Relaxed structures: Ni4As3Bi

Films of Ni4As3Bi with (100) faces were cut to different thicknesses. Each has the bulk's composition, and bare surfaces. Indices refer to the conventional cell of the ordered crystal (Imm2). The in-plane lattice was held at the bulk's, and all atoms relaxed.

The (100) surface of Ni4As3Bi (Imm2), 3.7 Å film, relaxed in PBEsol:
16
Lattice="11.0771 0 0 0 5.915 0 0 0 14.8327" pbc="T T F"
As 0 4.436 6.143
Bi 5.539 4.436 6.197
As 2.676 1.479 6.297
As 8.401 1.479 6.297
Ni 1.463 3.133 7.292
Ni 9.614 3.133 7.292
Ni 1.463 5.739 7.292
Ni 9.614 5.739 7.292
Ni 4.076 0.176 7.541
Ni 7.002 0.176 7.541
Ni 4.075 2.782 7.541
Ni 7.002 2.782 7.541
As 2.863 4.436 8.535
As 8.214 4.436 8.535
Bi 0 1.479 8.636
As 5.539 1.479 8.689

The (100) surface of Ni4As3Bi (Imm2), 5.5 Å film, relaxed in PBEsol:
24
Lattice="11.0771 0 0 0 5.915 0 0 0 16.6655" pbc="T T F"
Bi 5.539 5.137 6.274
As 2.566 1.067 6.474
As 8.511 1.067 6.474
Ni 4.231 2.702 6.717
Ni 6.846 2.702 6.717
As 0 4.629 6.661
Ni 1.76 3.211 6.948
Ni 9.317 3.211 6.948
Ni 3.928 0.346 8.333
Ni 7.149 0.346 8.333
Bi 0 1.841 8.333
As 5.539 1.89 8.333
As 3.339 4.069 8.333
As 7.738 4.069 8.333
Ni 1.477 5.484 8.333
Ni 9.601 5.484 8.333
Ni 1.76 3.211 9.717
Ni 9.317 3.211 9.717
Ni 4.231 2.702 9.949
Ni 6.846 2.702 9.949
As 0 4.629 10.004
As 2.566 1.067 10.191
As 8.511 1.067 10.191
Bi 5.539 5.137 10.391

The (100) surface of Ni4As3Bi (Imm2), 7.3 Å film, relaxed in PBEsol:
32
Lattice="11.0771 0 0 0 5.915 0 0 0 18.4982" pbc="T T F"
As 0 4.646 6.289
As 2.583 1.188 6.398
As 8.494 1.188 6.398
Bi 5.539 4.819 6.396
Ni 1.846 3.338 6.778
Ni 9.231 3.338 6.778
Ni 4.249 2.617 7.072
Ni 6.828 2.617 7.072
Ni 1.38 5.607 8.011
Ni 9.697 5.607 8.011
Bi 0 2.05 8.088
Ni 3.88 0.26 8.2
Ni 7.197 0.26 8.2
As 3.114 3.992 8.535
As 7.963 3.992 8.535
As 5.539 1.799 8.716
As 0 4.757 9.783
As 2.424 1.035 9.963
As 8.653 1.035 9.963
Ni 1.658 3.218 10.298
Ni 9.419 3.218 10.298
Bi 5.539 5.007 10.41
Ni 4.158 2.65 10.488
Ni 6.919 2.65 10.488
Ni 1.29 5.575 11.427
Ni 9.787 5.575 11.427
Ni 3.692 0.38 11.72
Ni 7.385 0.38 11.72
Bi 0 1.861 12.103
As 2.955 4.146 12.1
As 8.122 4.146 12.1
As 5.539 1.689 12.209

The (100) surface of Ni4As3Bi (Imm2), 9.2 Å film, relaxed in PBEsol:
40
Lattice="11.0771 0 0 0 5.915 0 0 0 20.331" pbc="T T F"
As 0 4.833 6.403
Bi 5.539 4.851 6.408
As 2.43 1.135 6.461
As 8.647 1.135 6.461
Ni 1.709 3.313 6.797
Ni 9.368 3.313 6.797
Ni 4.157 2.623 6.95
Ni 6.92 2.623 6.95
Ni 3.78 0.307 8.281
Ni 7.297 0.307 8.281
Bi 0 2.054 8.258
Ni 1.342 5.574 8.264
Ni 9.735 5.574 8.264
As 3.096 4.011 8.418
As 7.981 4.011 8.418
As 5.539 1.74 8.456
As 2.365 0.944 10.165
As 8.712 0.944 10.165
Ni 4.145 2.593 10.165
Ni 6.932 2.593 10.165
Ni 1.673 3.252 10.165
Ni 9.404 3.252 10.165
As 0 4.875 10.165
Bi 5.539 5.039 10.165
As 5.539 1.74 11.875
As 3.096 4.011 11.913
As 7.981 4.011 11.913
Ni 3.78 0.307 12.05
Ni 7.297 0.307 12.05
Bi 0 2.054 12.073
Ni 1.342 5.574 12.067
Ni 9.735 5.574 12.067
Ni 4.157 2.623 13.381
Ni 6.92 2.623 13.381
Ni 1.709 3.313 13.534
Ni 9.368 3.313 13.534
As 2.43 1.135 13.87
As 8.647 1.135 13.87
As 0 4.833 13.928
Bi 5.539 4.851 13.923
